Relaxed structures: Al5P3As2

Films of Al5P3As2 with (11-20) faces were cut to different thicknesses. Each has the bulk's composition, and bare surfaces. Indices refer to the conventional cell of the ordered crystal (R3m). On the cubic axes of the simpler crystal in which P and As aren't told apart, (11-20) is of the type {110}. The in-plane lattice was held at the bulk's, and all atoms relaxed.

The (11-20) surface of Al5P3As2 (R3m), 4.0 Å film, relaxed in PBE (VASP):
20
Lattice="16.3134 0 0 -0.9593 6.7843 0 0 0 14.9779" pbc="T T F"
As 11.36 5.282 6.191
As 4.642 6.595 6.19
P 15.202 1.211 6.379
P 8.477 2.542 6.371
P 1.752 3.863 6.379
Al 6.411 1.871 7.245
Al 9.258 4.574 7.239
Al 2.536 5.898 7.234
Al 13.133 0.553 7.253
Al -0.319 3.229 7.259
Al 9.738 1.182 7.739
Al 3.016 2.505 7.744
Al 12.653 3.945 7.725
Al 5.932 5.264 7.733
Al -0.799 6.621 7.719
P 2.232 0.471 8.599
P 14.723 4.603 8.599
P 7.997 5.934 8.607
As 11.839 1.89 8.787
As 5.122 3.203 8.788

The (11-20) surface of Al5P3As2 (R3m), 5.9 Å film, relaxed in PBE (VASP):
30
Lattice="16.3134 0 0 -0.9593 6.7843 0 0 0 16.9559" pbc="T T F"
As 11.54 5.065 6.209
As 4.805 6.402 6.209
P 15.397 1.036 6.364
P 8.633 2.389 6.357
P 1.866 3.738 6.361
Al 13.17 0.535 6.855
Al 6.409 1.881 6.852
Al -0.342 3.236 6.918
Al 9.239 4.587 6.9
Al 2.502 5.928 6.9
Al 16.178 0.163 8.478
P 2.26 0.469 8.478
Al 9.387 1.522 8.478
As 11.866 1.851 8.478
Al 2.634 2.867 8.478
As 5.112 3.197 8.478
Al 12.353 4.292 8.478
P 14.752 4.566 8.478
Al 5.623 5.633 8.478
P 8.028 5.912 8.478
Al -0.342 3.236 10.038
Al 13.17 0.535 10.1
Al 6.409 1.881 10.104
Al 9.239 4.587 10.056
Al 2.502 5.928 10.056
P 15.397 1.036 10.592
P 8.633 2.389 10.598
P 1.866 3.738 10.595
As 11.54 5.065 10.746
As 4.805 6.402 10.746

The (11-20) surface of Al5P3As2 (R3m), 7.9 Å film, relaxed in PBE (VASP):
40
Lattice="16.3134 0 0 -0.9593 6.7843 0 0 0 18.9338" pbc="T T F"
As 11.548 5.066 6.155
As 4.787 6.411 6.153
P 15.388 1.042 6.37
P 8.64 2.384 6.367
P 1.884 3.73 6.376
Al 13.195 0.482 6.957
Al 6.446 1.825 6.951
Al -0.288 3.194 7.041
Al 9.306 4.54 7.01
Al 2.549 5.885 7.02
Al 12.433 4.214 8.314
Al 5.694 5.554 8.301
Al 16.218 0.104 8.382
Al 9.443 1.453 8.39
Al 2.713 2.796 8.388
P 2.28 0.426 8.531
As 11.904 1.807 8.537
As 5.171 3.147 8.542
P 14.801 4.526 8.535
P 8.065 5.864 8.513
P 15.281 1.133 10.399
P 8.544 2.472 10.421
P 1.801 3.818 10.403
As 11.424 5.199 10.397
As 4.692 6.54 10.392
Al 8.964 4.845 10.544
Al 2.234 6.188 10.546
Al 12.913 0.822 10.619
Al 6.173 2.162 10.633
Al 15.738 3.496 10.551
Al 9.786 1.148 11.924
Al 3.029 2.493 11.914
Al -0.768 6.586 11.893
Al 12.715 3.874 11.977
Al 5.967 5.217 11.983
P 2.363 0.338 12.557
P 14.908 4.434 12.564
P 8.16 5.776 12.567
As 12.027 1.674 12.779
As 5.267 3.019 12.781
